Crystal record: K3SbS3 (R3m)

This crystal was derived from Cs3SbTe3 (R3m) by replacing Cs by K, then replacing Te by S.

Method
Structure relaxed by r2SCAN in our DFT code. Also run on that structure: the hybrid HSE06 (VASP). Relaxed separately: PBEsol (our DFT code) and the machine-learned potential SevenNet-0.

Computing times, on virtual CPUs of a shared AMD EPYC server
Method | k-points | One run
r2SCAN (our DFT code) | 5×5×5 | 46 s on 1 CPU
PBEsol (our DFT code) | 5×5×5 | 22 s on 1 CPU
HLE17 (VASP) | 5×5×5 | not given
MS2 (VASP) | 5×5×5 | not given
HISS (our DFT code) | 3×3×3 | 49 s on 1 CPU
HSE06 (VASP) | 3×3×3 | not given
SevenNet-0 | n/a | under 1 s on 1 CPU
One run is the wall time to compute the 7-atom cell from scratch, at fixed geometry with those k-points, plus any analysis of its bands, orbitals and charges, which differs between methods.

A machine-learned potential finds that this structure, once disturbed, distorts and gains at least 10 meV per atom. Spin-orbit coupling is left out of the properties listed below, though the crystal holds Sb. The formation energy's elemental references include the S8 molecule.

Structure
{"space_group": "R3m (No. 160, hexagonal axes)", "abc_angstrom": [10.797, 10.797, 6.378], "angles": [90, 90, 120], "sites": [["Sb", "3a", 0, 0, 0.348], ["S", "9b", 0.2156, 0.4311, 0.1726], ["K", "9b", 0.5155, 0.0309, 0.3332]]}

Properties
Band gap (eV): r2SCAN gives 3.02, HSE06 gives 3.54, PBEsol gives 2.52
Formation energy (eV/atom): r2SCAN gives −1.119, PBEsol gives −0.939, SevenNet-0 gives −0.950
Volume per atom (Å³): r2SCAN gives 30.66, PBEsol gives 29.51, SevenNet-0 gives 32.38
Mean static permittivity: r2SCAN gives 8.1, PBEsol gives 8.7
Bulk modulus (GPa): PBEsol gives 15
Harmonic-mean electron mass (m_e): r2SCAN gives 0.809
Mean electronic permittivity: r2SCAN gives 3.70, PBEsol gives 4.16
Shear modulus (GPa): PBEsol gives 4

In r2SCAN the gap is indirect; the valence edge is mainly S p; the conduction edge is mainly Sb p and S p.

Stability
At 0 K, r2SCAN finds no imaginary vibration at the zone centre, though SevenNet-0 finds it unstable against strain.